Relaxed structures: Sr2Nb2O7

In Sr2Nb2O7, every O atom was replaced by S or Se. Each began in the structure of Sr2Nb2O7, and the atoms and the lattice relaxed within its symmetry.

Sr2Nb2S7 (Cmc21), unstable to distortion according to a learned potential, relaxed in r2SCAN:
{"group": "Cmc2_1", "cell": {"a": 4.781, "b": 31.745, "c": 7.038}, "sites": [["Nb", "4a", 0, 0.3348, 0.5386], ["Nb", "4a", 0, 0.439, 0.0026], ["S", "4a", 0, 0.0471, 0.4489], ["S", "4a", 0, 0.1498, 0.971], ["S", "4a", 0, 0.2759, 0.3331], ["S", "4a", 0, 0.3019, 0.8148], ["S", "4a", 0, 0.3769, 0.147], ["S", "4a", 0, 0.4078, 0.672], ["S", "4a", 0, 0.4832, 0.2701], ["Sr", "4a", 0, 0.0494, 0.0146], ["Sr", "4a", 0, 0.2011, 0.6054]]}

Sr2Nb2Se7 (Cmc21), unstable to distortion according to a learned potential, relaxed in r2SCAN:
{"group": "Cmc2_1", "cell": {"a": 4.968, "b": 33.371, "c": 7.432}, "sites": [["Nb", "4a", 0, 0.3353, 0.9618], ["Nb", "4a", 0, 0.4387, 0.4921], ["Se", "4a", 0, 0.044, 0.0611], ["Se", "4a", 0, 0.1477, 0.5437], ["Se", "4a", 0, 0.2746, 0.1643], ["Se", "4a", 0, 0.303, 0.6838], ["Se", "4a", 0, 0.375, 0.3593], ["Se", "4a", 0, 0.407, 0.8236], ["Se", "4a", 0, 0.4802, 0.2201], ["Sr", "4a", 0, 0.0506, 0.4826], ["Sr", "4a", 0, 0.2024, 0.8894]]}
